Computed properties of AlAsO4 (P2/c)

AlAsO4 was modelled from AlVO4 (P2/c; itself a constructed crystal) by replacing V by As.

Our DFT code relaxed the cell in r2SCAN, with our DFT code's soft PAW datasets, plane waves to 500 eV, Gaussian smearing of 0.02 eV. That geometry also served for the hybrid DD-RSH-CAM+SOC (our DFT code). A copy was also relaxed with the hybrid HSE06 (our DFT code) and PBEsol (our DFT code).

Computing times, on virtual CPUs of a shared Intel Xeon server
Method | k-points | One run
r2SCAN (our DFT code) | 6×5×5 | 1.9 min on 1 CPU
PBEsol (our DFT code) | 6×5×5 | 63 s on 1 CPU
r2SCAN+D3(BJ)-ATM (our DFT code) | 6×5×5 | 81 s on 1 CPU
DD-RSH-CAM+SOC (our DFT code) | 3×3×3 | 6.9 min on 2 CPUs
HSE06 (our DFT code) | 4×4×4 | 4.9 min on 1 CPU
RPA@r2SCAN (VASP) | n/a | not given
One run is the wall time to compute the 12-atom cell from scratch, at fixed geometry with those k-points, plus any analysis of its bands, orbitals and charges, which differs between methods. One run of DD-RSH-CAM+SOC (our DFT code) leaves out the run for its permittivity. Semilocal runs correct the energies, forces and stresses of HSE06 (our DFT code) for a coarse k-mesh, and a single run's time leaves them out. The RPA's time for a cell covers about twenty starts of its program, on the primitive cell and several k-meshes, which count as one run.

DD-RSH-CAM is a range-separated dielectric-dependent hybrid on PBE, with full exact exchange at short range and a share 1/ε∞ at long range. Its range is here the published mean, and isn't fitted. By the cell's electronic permittivity in r2SCAN, 1/ε∞ is 27.0%. The HSE06 k-mesh is coarse, which can put its gap about 0.05 eV off.

data_AlAsO4
_symmetry_space_group_name_H-M 'P2/c'
_symmetry_Int_Tables_number 13
_cell_length_a 4.284
_cell_length_b 5.251
_cell_length_c 4.697
_cell_angle_alpha 90
_cell_angle_beta 92
_cell_angle_gamma 90
loop_
_atom_site_label
_atom_site_fract_x
_atom_site_fract_y
_atom_site_fract_z
O1 0.2365 0.1201 0.0878
O2 0.2733 0.6114 0.0717
Al1 0 0.1518 0.75
As1 0.5 0.3392 0.25

Al has 6 O at 1.86 to 1.92 Å; As has 6 O at 1.77 to 1.91 Å.

Property | r2SCAN | HSE06 | PBEsol | DD-RSH-CAM+SOC
Band gap (eV) | 3.46 | 4.86 | 2.58 | 6.53
Formation energy (eV/atom) | −2.144 | −2.015 | −2.033 | n/a
Volume per atom (Å³) | 8.80 | 8.74 | 8.88 | n/a
Mean static permittivity | 11.4 | n/a | 12.1 | n/a
Bulk modulus (GPa) | n/a | 251 | 230 | n/a
Harmonic-mean electron mass (m_e) | 0.382 | 0.382 | 0.349 | n/a
Mean electronic permittivity | 3.71 | n/a | 4.08 | n/a

In r2SCAN the gap is nearly direct; the valence edge is mainly O p; the conduction edge is mainly As s, O s and O p.

A sample of this composition has been made, with a cell that fits P3121 (“The crystal structure of AlAsO4 at high pressure”, 1991).

At 0 K, r2SCAN finds no imaginary vibration at the zone centre. The RPA's numerical error is about 5 meV per atom in a crystal with a clear gap and 15 in one without, or at times three times that, so it doesn't resolve smaller differences. In RPA@r2SCAN (VASP), at the r2SCAN geometry, this crystal's formation energy from the elements is −2.273 eV/atom.